Crystal record: Er3Ni6As2P4 (Immm)

The starting structure is that of SrNi2P2 (Immm), with Sr replaced by Er, and the P on one of its sites replaced by As.

VASP relaxed the atoms and the lattice in PBE, with PBE PAW potentials (P, Ni_pv, As, Er_3), a 520 eV cutoff, Gaussian smearing of 0.1 eV and 7×7×7 k-points along the computed cell's own vectors. The spins are collinear and spin–orbit coupling is left out, so no moment has an orbital part. An atom's moment is the part within a sphere round it, so the atoms' moments needn't add up to the cell's.

Computing times, on virtual CPUs of a shared server
Method | k-points | Work | Runs | Total CPU time
PBE (VASP) | 7×7×7 | 1 cell of 15 atoms, relaxed | 4 | 5.1 h
A total includes any relaxation, mostly from another method's geometry, and further runs for band edges, spin states, other properties or references, whose cells and meshes can differ.

The 4f electrons of Er are frozen in the core, as in Er³⁺, so no computed moment includes theirs. By Hund's rules the free ion has 9 μB, from spin and orbit together, and a crystal's field can lower that. The PBE formation energy is against the pure elements, each relaxed by the same method, and has no fitted corrections. In a test on known compounds, such values lay typically 0.05 eV per atom from measured enthalpies, and over 0.18 in one case of ten. It doesn't show whether the crystal is stable against other compounds.

The crystal is orthorhombic, Immm (No. 71), with a = 3.900 Å, b = 9.563 Å, c = 11.701 Å. These and the sites are of the conventional cell, and the computed one has 15 atoms.

Element | Site | Position | Spin moment in PBE, without the 4f electrons of Er (μB)
P | 8l | 0, 0.3803, 0.3319 | 0.00
Ni | 8l | 0, 0.2396, 0.1752 | 0.00
Ni | 4h | 1/2, 0.2307, 0 | 0.00
As | 4g | 0, 0.3674, 0 | 0.00
Er | 4i | 0, 0, 0.3326 | 0.00
Er | 2a | 0, 0, 0 | 0.00

Net spin moment of the 15-atom cell, without the 4f electrons of Er: PBE gives 0.00 μB
Formation energy: PBE gives −0.921 eV/atom
Volume: PBE gives 14.55 Å³ per atom

In PBE the state given has no atom with a moment of 0.1 μB or more, and no gap or one of under 0.1 eV. Its spins started with sizes of 1.5 μB on Ni. The crystal was first relaxed from a start with parallel spins, and two other patterns of signs were then tried at that geometry. Both ended with much the same moments as the first. An order that wasn't tried may lie lower. The relaxation kept the symmetry of the atoms and their starting spins. Any distortions of under 0.02 Å were then averaged out.